Relaxed structures: SrCo2As2

Shear strain was applied to SrCo2As2 between [001] and [110]. The strain is the decrease of the right angle between them, in hundredths of a radian. Indices refer to the conventional cell of the ordered crystal (I4/mmm). Only the atoms relaxed in the strained cells.

SrCo2As2 (I4/mmm), +2.25% shear strain between [001] and [110], spin-polarized, relaxed in PBEsol (GPAW):
{"group": "C2/m", "cell": {"a": 5.532, "b": 5.532, "c": 6.312, "beta": 114.69}, "sites": [["As", "4i", 0.1466, 0.5, 0.2873], ["Co", "4h", 0, 0.2491, 0.5], ["Sr", "2a", 0, 0, 0]]}

SrCo2As2 (I4/mmm), +4.5% shear strain between [001] and [110], spin-polarized, relaxed in PBEsol (GPAW):
{"group": "C2/m", "cell": {"a": 5.533, "b": 5.532, "c": 6.257, "beta": 113.64}, "sites": [["As", "4i", 0.1496, 0.5, 0.2874], ["Co", "4h", 0, 0.2481, 0.5], ["Sr", "2a", 0, 0, 0]]}

SrCo2As2 (I4/mmm), +6.75% shear strain between [001] and [110], spin-polarized, relaxed in PBEsol (GPAW):
{"group": "C2/m", "cell": {"a": 5.535, "b": 5.532, "c": 6.202, "beta": 112.57}, "sites": [["As", "4i", 0.1524, 0.5, 0.2875], ["Co", "4h", 0, 0.247, 0.5], ["Sr", "2a", 0, 0, 0]]}
